Relaxed structures: CoNiAl

One point defect at a time was put into CoNiAl: Al vacancy; Ni-on-Co antisite; Ni vacancy. The perfect cell has 27 atoms. Its lattice was held, and the atoms relaxed.

A neutral Al vacancy in CoNiAl (P3m1), 27-atom cell, spin-polarized, relaxed in PBEsol (VASP):
{"group": "R3m", "cell": {"a": 7.8, "c": 17.535}, "sites": [["Al", "3a", 0, 0, 0.4444], ["Al", "3a", 0, 0, 0.7785], ["Al", "18c", 0.0092, 0.3423, 0.7774], ["Co", "9b", 0.1065, 0.5533, 0.5546], ["Co", "9b", 0.1086, 0.2173, 0.2244], ["Co", "9b", 0.1106, 0.5553, 0.2222], ["Ni", "9b", 0.2203, 0.4407, 0.0015], ["Ni", "9b", 0.2207, 0.1103, 0.9978], ["Ni", "9b", 0.2215, 0.1107, 0.6667]]}

A neutral Ni-on-Co antisite in CoNiAl (P3m1), 27-atom cell, spin-polarized, relaxed in PBEsol (VASP):
{"group": "R3m", "cell": {"a": 7.8, "c": 17.535}, "sites": [["Al", "9b", 0.2218, 0.4435, 0.5558], ["Al", "9b", 0.2221, 0.4442, 0.2221], ["Al", "9b", 0.2222, 0.4444, 0.8889], ["Co", "3a", 0, 0, 0.333], ["Co", "3a", 0, 0, 0.6664], ["Co", "18c", 0.0018, 0.3335, 0.3332], ["Ni", "3a", 0, 0, 0.9983], ["Ni", "9b", 0.1109, 0.5554, 0.7782], ["Ni", "9b", 0.1109, 0.2218, 0.4449], ["Ni", "9b", 0.1111, 0.2222, 0.7779]]}

A neutral Ni vacancy in CoNiAl (P3m1), 27-atom cell, spin-polarized, relaxed in PBEsol (VASP):
{"group": "R3m", "cell": {"a": 7.8, "c": 17.535}, "sites": [["Al", "9b", 0.1096, 0.5548, 0.6643], ["Al", "9b", 0.1099, 0.5549, 0.3323], ["Al", "9b", 0.1103, 0.5552, 0.0018], ["Co", "9b", 0.2129, 0.1064, 0.7799], ["Co", "9b", 0.2215, 0.4431, 0.1111], ["Co", "9b", 0.2219, 0.4439, 0.7775], ["Ni", "3a", 0, 0, 0.2228], ["Ni", "3a", 0, 0, 0.5549], ["Ni", "18c", 0.0011, 0.3321, 0.2221]]}
